Relaxed structures: InBi

A uniaxial stress strained InBi along [110]. Positive strain is tensile. The atoms and the rest of the lattice relaxed, so that the only stress is the imposed one.

InBi (P4/nmm), -2% uniaxial strain along [110], relaxed in r2SCAN (VASP):
{"group": "Cmme", "cell": {"a": 6.753, "b": 6.895, "c": 5.418}, "sites": [["Bi", "4g", 0, 0.25, 0.6464], ["In", "4a", 0.25, 0, 0]]}

InBi (P4/nmm), -2% uniaxial strain along [110], relaxed in PBEsol (GPAW) (doubtful: it relaxed to a cell whose proportions differ from the given one's by over 8%):
{"group": "Cmme", "cell": {"a": 6.754, "b": 6.898, "c": 4.984}, "sites": [["Bi", "4g", 0, 0.25, 0.6111], ["In", "4a", 0.25, 0, 0]]}

InBi (P4/nmm), -2% uniaxial strain along [110], relaxed in r2SCAN-L (VASP):
{"group": "Cmme", "cell": {"a": 6.853, "b": 6.998, "c": 5.266}, "sites": [["Bi", "4g", 0, 0.25, 0.6361], ["In", "4a", 0.25, 0, 0]]}

InBi (P4/nmm), -1% uniaxial strain along [110], relaxed in r2SCAN (VASP):
{"group": "Cmme", "cell": {"a": 6.822, "b": 6.892, "c": 5.364}, "sites": [["Bi", "4g", 0, 0.25, 0.6445], ["In", "4a", 0.25, 0, 0]]}

InBi (P4/nmm), -1% uniaxial strain along [110], relaxed in PBEsol (GPAW) (doubtful: it relaxed to a cell whose proportions differ from the given one's by over 8%):
{"group": "Cmme", "cell": {"a": 6.822, "b": 6.896, "c": 4.944}, "sites": [["Bi", "4g", 0, 0.25, 0.6097], ["In", "4a", 0.25, 0, 0]]}

InBi (P4/nmm), -1% uniaxial strain along [110], relaxed in r2SCAN-L (VASP):
{"group": "Cmme", "cell": {"a": 6.923, "b": 7.0, "c": 5.227}, "sites": [["Bi", "4g", 0, 0.25, 0.635], ["In", "4a", 0.25, 0, 0]]}

InBi (P4/nmm), +1% uniaxial strain along [110], relaxed in r2SCAN (VASP):
{"group": "Cmme", "cell": {"a": 6.888, "b": 6.96, "c": 5.262}, "sites": [["Bi", "4g", 0, 0.25, 0.3586], ["In", "4a", 0.25, 0, 0]]}

InBi (P4/nmm), +1% uniaxial strain along [110], relaxed in PBEsol (GPAW):
{"group": "Cmme", "cell": {"a": 6.881, "b": 6.96, "c": 4.88}, "sites": [["Bi", "4g", 0, 0.25, 0.3922], ["In", "4a", 0.25, 0, 0]]}

InBi (P4/nmm), +1% uniaxial strain along [110], relaxed in r2SCAN-L (VASP):
{"group": "Cmme", "cell": {"a": 6.984, "b": 7.063, "c": 5.162}, "sites": [["Bi", "4g", 0, 0.25, 0.3662], ["In", "4a", 0.25, 0, 0]]}

InBi (P4/nmm), +2% uniaxial strain along [110], relaxed in r2SCAN (VASP):
{"group": "Cmme", "cell": {"a": 6.885, "b": 7.029, "c": 5.213}, "sites": [["Bi", "4g", 0, 0.25, 0.36], ["In", "4a", 0.25, 0, 0]]}

InBi (P4/nmm), +2% uniaxial strain along [110], relaxed in PBEsol (GPAW):
{"group": "Cmme", "cell": {"a": 6.868, "b": 7.029, "c": 4.85}, "sites": [["Bi", "4g", 0, 0.25, 0.3932], ["In", "4a", 0.25, 0, 0]]}

InBi (P4/nmm), +2% uniaxial strain along [110], other dimensions held, relaxed in r2SCAN (VASP):
{"group": "Cmme", "cell": {"a": 6.891, "b": 7.029, "c": 5.31}, "sites": [["Bi", "4g", 0, 0.25, 0.3543], ["In", "4a", 0.25, 0, 0]]}

InBi (P4/nmm), +2% uniaxial strain along [110], other dimensions held, relaxed in PBEsol (GPAW) (doubtful: it relaxed to a cell whose proportions differ from the given one's by over 8%):
{"group": "Cmme", "cell": {"a": 6.891, "b": 7.029, "c": 4.91}, "sites": [["Bi", "4g", 0, 0.25, 0.3889], ["In", "4a", 0.25, 0, 0]]}
